Relaxed structures: Ti3VSi2Ge2

The amount of Al in strained Ti3VSi2Ge2 was varied, by putting it in place of one Ge atom in cells of 32 and 16 atoms. In each cell the atoms and the lattice normal to the strained plane relaxed.

Ti3VSi2Ge2 (Pmmm), under -1.6% of biaxial strain in the (001) plane (on the ordered crystal's own axes), relaxed in PBE (our DFT code):
{"group": "Pmmm", "cell": {"a": 3.532, "b": 4.399, "c": 7.635}, "sites": [["Ge", "2r", 0, 0.5, 0.2527], ["Si", "2s", 0.5, 0, 0.2564], ["Ti", "1a", 0, 0, 0], ["Ti", "1f", 0.5, 0.5, 0], ["Ti", "1h", 0.5, 0.5, 0.5], ["V", "1c", 0, 0, 0.5]]}

Ti3VSi2Ge2 (Pmmm), under -1.6% of biaxial strain in the (001) plane (on the ordered crystal's own axes), relaxed in r2SCAN (our DFT code):
{"group": "Pmmm", "cell": {"a": 3.532, "b": 4.399, "c": 7.548}, "sites": [["Ge", "2r", 0, 0.5, 0.2526], ["Si", "2s", 0.5, 0, 0.2565], ["Ti", "1a", 0, 0, 0], ["Ti", "1f", 0.5, 0.5, 0], ["Ti", "1h", 0.5, 0.5, 0.5], ["V", "1c", 0, 0, 0.5]]}

Ti3VSi2Ge2 (Pmmm), under -1.6% of biaxial strain in the (001) plane (on the ordered crystal's own axes), relaxed in LDA (CP2K):
{"group": "Pmmm", "cell": {"a": 3.532, "b": 4.399, "c": 7.339}, "sites": [["Ge", "2r", 0, 0.5, 0.2529], ["Si", "2s", 0.5, 0, 0.2561], ["Ti", "1a", 0, 0, 0], ["Ti", "1f", 0.5, 0.5, 0], ["Ti", "1h", 0.5, 0.5, 0.5], ["V", "1c", 0, 0, 0.5]]}

Al substituting for Ge in Ti3VSi2Ge2 (Pmmm), under -1.6% of biaxial strain in the (001) plane (on the ordered crystal's own axes), 12.5% Al, relaxed in PBE (our DFT code):
{"group": "Fmm2", "cell": {"a": 8.799, "b": 14.128, "c": 15.316}, "sites": [["Al", "4a", 0, 0, 0.902], ["Ge", "4a", 0, 0, 0.151], ["Ge", "4a", 0, 0, 0.4015], ["Ge", "4a", 0, 0, 0.6466], ["Ge", "8c", 0, 0.249, 0.9018], ["Ge", "8c", 0, 0.2495, 0.6491], ["Si", "16e", 0.235, 0.1222, 0.9037], ["Si", "16e", 0.2487, 0.1265, 0.6471], ["Ti", "8b", 0.25, 0.25, 0.2773], ["Ti", "8c", 0, 0.1253, 0.5234], ["Ti", "8c", 0, 0.1255, 0.7726], ["Ti", "8c", 0, 0.1256, 0.2767], ["Ti", "8c", 0, 0.1259, 0.0286], ["Ti", "8d", 0.2475, 0, 0.7739], ["V", "8b", 0.25, 0.25, 0.0236], ["V", "8d", 0.2454, 0, 0.0268]]}

Al substituting for Ge in Ti3VSi2Ge2 (Pmmm), under -1.6% of biaxial strain in the (001) plane (on the ordered crystal's own axes), 12.5% Al, relaxed in r2SCAN (our DFT code):
{"group": "Fmm2", "cell": {"a": 8.799, "b": 14.128, "c": 15.148}, "sites": [["Al", "4a", 0, 0, 0.9021], ["Ge", "4a", 0, 0, 0.1515], ["Ge", "4a", 0, 0, 0.4013], ["Ge", "4a", 0, 0, 0.6462], ["Ge", "8c", 0, 0.2483, 0.9018], ["Ge", "8c", 0, 0.2493, 0.6492], ["Si", "16e", 0.2321, 0.1219, 0.9038], ["Si", "16e", 0.2483, 0.1268, 0.647], ["Ti", "8b", 0.25, 0.25, 0.2777], ["Ti", "8c", 0, 0.1252, 0.7724], ["Ti", "8c", 0, 0.1254, 0.5228], ["Ti", "8c", 0, 0.1258, 0.0293], ["Ti", "8c", 0, 0.1259, 0.2768], ["Ti", "8d", 0.2479, 0, 0.7736], ["V", "8b", 0.25, 0.25, 0.0233], ["V", "8d", 0.2459, 0, 0.0271]]}

Al substituting for Ge in Ti3VSi2Ge2 (Pmmm), under -1.6% of biaxial strain in the (001) plane (on the ordered crystal's own axes), 12.5% Al, relaxed in LDA (CP2K):
{"group": "Fmm2", "cell": {"a": 8.799, "b": 14.128, "c": 14.733}, "sites": [["Al", "4a", 0, 0, 0.9023], ["Ge", "4a", 0, 0, 0.1514], ["Ge", "4a", 0, 0, 0.4014], ["Ge", "4a", 0, 0, 0.646], ["Ge", "8c", 0, 0.2486, 0.9019], ["Ge", "8c", 0, 0.2493, 0.6491], ["Si", "16e", 0.2322, 0.1217, 0.9036], ["Si", "16e", 0.248, 0.1273, 0.6472], ["Ti", "8b", 0.25, 0.25, 0.2783], ["Ti", "8c", 0, 0.1253, 0.7721], ["Ti", "8c", 0, 0.1255, 0.5229], ["Ti", "8c", 0, 0.1259, 0.2768], ["Ti", "8c", 0, 0.126, 0.0296], ["Ti", "8d", 0.2476, 0, 0.7732], ["V", "8b", 0.25, 0.25, 0.0225], ["V", "8d", 0.2454, 0, 0.0274]]}

Al substituting for Ge in Ti3VSi2Ge2 (Pmmm), under -1.6% of biaxial strain in the (001) plane (on the ordered crystal's own axes), 25% Al, relaxed in PBE (our DFT code):
16
Lattice="-3.5321 -4.3993 0 -3.5321 4.3993 0 -3.5321 0 -7.6968" pbc="T T T"
Ti -7.064 -0.257 -7.693
Ti -8.8 1.976 -7.675
Ti -5.329 1.976 -7.675
Ti -7.064 4.21 -7.693
Ge -7.064 -2.423 -5.762
Si -8.83 -0.223 -5.725
Si -5.298 -0.223 -5.725
Ge -7.064 1.976 -5.736
Ti -5.329 -2.423 -3.865
V -3.532 -0.266 -3.852
V -7.064 -0.18 -3.852
Ti -5.267 1.976 -3.865
Al -3.532 -2.423 -1.952
Si -5.298 -0.223 -1.979
Si -1.766 -0.223 -1.979
Ge -3.532 1.976 -1.942

Al substituting for Ge in Ti3VSi2Ge2 (Pmmm), under -1.6% of biaxial strain in the (001) plane (on the ordered crystal's own axes), 25% Al, relaxed in r2SCAN (our DFT code):
16
Lattice="-3.5321 -4.3993 0 -3.5321 4.3993 0 -3.5321 0 -7.6166" pbc="T T T"
Ti -7.064 -0.253 -7.61
Ti -8.801 1.976 -7.595
Ti -5.327 1.976 -7.595
Ti -7.064 4.206 -7.61
Ge -7.064 -2.423 -5.702
Si -8.83 -0.223 -5.664
Si -5.298 -0.223 -5.664
Ge -7.064 1.976 -5.678
Ti -5.327 -2.423 -3.826
V -3.532 -0.259 -3.814
V -7.064 -0.187 -3.814
Ti -5.269 1.976 -3.826
Si -5.298 -0.223 -1.958
Si -1.766 -0.223 -1.958
Al -3.532 -2.423 -1.931
Ge -3.532 1.976 -1.921

Al substituting for Ge in Ti3VSi2Ge2 (Pmmm), under -1.6% of biaxial strain in the (001) plane (on the ordered crystal's own axes), 25% Al, relaxed in LDA (CP2K):
16
Lattice="-3.5321 -4.3993 0 -3.5321 4.3993 0 -3.5321 0 -7.4063" pbc="T T T"
Ti -7.064 -0.257 -7.404
Ti -8.798 1.976 -7.382
Ti -5.331 1.976 -7.382
Ti -7.064 4.21 -7.404
Ge -7.064 -2.423 -5.546
Si -8.83 -0.223 -5.51
Si -5.298 -0.223 -5.51
Ge -7.064 1.976 -5.514
Ti -5.333 -2.423 -3.723
V -3.532 -0.266 -3.707
V -7.064 -0.181 -3.707
Ti -5.264 1.976 -3.723
Al -3.532 -2.423 -1.879
Si -5.298 -0.223 -1.903
Si -1.766 -0.223 -1.903
Ge -3.532 1.976 -1.868
